Relaxed structures: FeCo5

The amount of Ni in FeCo5 was varied, by putting it in place of one Co atom (site 3 of 3) in cells of 54, 24 and 6 atoms. In each cell the atoms and the lattice relaxed.

FeCo5 (P-6m2), spin-polarized, relaxed in PBEsol (our DFT code):
{"group": "P-6m2", "cell": {"a": 2.455, "c": 12.042}, "sites": [["Co", "1d", "1/3", "2/3", 0.5], ["Co", "2g", 0, 0, 0.3352], ["Co", "2h", "1/3", "2/3", 0.1711], ["Fe", "1a", 0, 0, 0]]}

FeCo5 (P-6m2), spin-polarized, relaxed in rVV10 (VASP):
{"group": "P-6m2", "cell": {"a": 2.505, "c": 12.285}, "sites": [["Co", "1d", "1/3", "2/3", 0.5], ["Co", "2g", 0, 0, 0.3354], ["Co", "2h", "1/3", "2/3", 0.1717], ["Fe", "1a", 0, 0, 0]]}

FeCo5 (P-6m2), spin-polarized, relaxed in r2SCAN+rVV10 (VASP):
{"group": "P-6m2", "cell": {"a": 2.47, "c": 12.27}, "sites": [["Co", "1d", "1/3", "2/3", 0.5], ["Co", "2g", 0, 0, 0.3353], ["Co", "2h", "1/3", "2/3", 0.1739], ["Fe", "1a", 0, 0, 0]]}

FeCo5 (P-6m2), spin-polarized, relaxed in LDA (CP2K):
{"group": "P-6m2", "cell": {"a": 2.438, "c": 11.953}, "sites": [["Co", "1d", "1/3", "2/3", 0.5], ["Co", "2g", 0, 0, 0.3355], ["Co", "2h", "1/3", "2/3", 0.1716], ["Fe", "1a", 0, 0, 0]]}

Ni substituting for Co (site 3 of 3) in FeCo5 (P-6m2), 2.22% Ni, spin-polarized, relaxed in PBEsol (our DFT code):
{"group": "P-6m2", "cell": {"a": 7.369, "c": 12.044}, "sites": [["Co", "1d", "1/3", "2/3", 0.5], ["Co", "1f", "2/3", "1/3", 0.5], ["Co", "2g", 0, 0, 0.1698], ["Co", "2h", "1/3", "2/3", 0.1706], ["Co", "2i", "2/3", "1/3", 0.171], ["Co", "6m", 0.3334, 0.0006, 0.5], ["Co", "6n", 0.2222, 0.1111, 0.335], ["Co", "6n", 0.2224, 0.4449, 0.3351], ["Co", "6n", 0.5555, 0.1111, 0.3352], ["Co", "12o", 0.3333, 0.0001, 0.1715], ["Fe", "3j", 0.2221, 0.4443, 0], ["Fe", "3j", 0.2226, 0.1113, 0], ["Fe", "3j", 0.5555, 0.111, 0], ["Ni", "1b", 0, 0, 0.5]]}

Ni substituting for Co (site 3 of 3) in FeCo5 (P-6m2), 5% Ni, spin-polarized, relaxed in PBEsol (our DFT code):
{"group": "P-6m2", "cell": {"a": 4.909, "c": 12.048}, "sites": [["Co", "2g", 0, 0, 0.1702], ["Co", "2h", "1/3", "2/3", 0.335], ["Co", "3k", 0.5007, 0.0014, 0.5], ["Co", "6n", 0.3331, 0.1666, 0.3349], ["Co", "6n", 0.5001, 0.0002, 0.1718], ["Fe", "1c", "1/3", "2/3", 0], ["Fe", "3j", 0.3335, 0.1668, 0], ["Ni", "1b", 0, 0, 0.5]]}

Ni substituting for Co (site 3 of 3) in FeCo5 (P-6m2), 20% Ni, spin-polarized, relaxed in PBEsol (our DFT code):
6
Lattice="2.4531 0 0 -1.2266 2.1245 0 0 0 12.0817" pbc="T T T"
Fe 0 0 0
Co 0 1.416 2.073
Co 0 0 4.035
Ni 0 1.416 6.041
Co 0 0 8.047
Co 0 1.416 10.008

Ni substituting for Co (site 3 of 3) in FeCo5 (P-6m2), 20% Ni, spin-polarized, relaxed in rVV10 (VASP):
6
Lattice="2.5017 0 0 -1.2509 2.1666 0 0 0 12.3418" pbc="T T T"
Fe 0 0 0
Co 0 1.444 2.126
Co 0 0 4.121
Ni 0 1.444 6.171
Co 0 0 8.22
Co 0 1.444 10.216

Ni substituting for Co (site 3 of 3) in FeCo5 (P-6m2), 20% Ni, spin-polarized, relaxed in r2SCAN+rVV10 (VASP):
6
Lattice="2.4738 0 0 -1.2369 2.1424 0 0 0 12.2185" pbc="T T T"
Fe 0 0 0
Co 0 1.428 2.134
Co 0 0 4.087
Ni 0 1.428 6.109
Co 0 0 8.132
Co 0 1.428 10.084
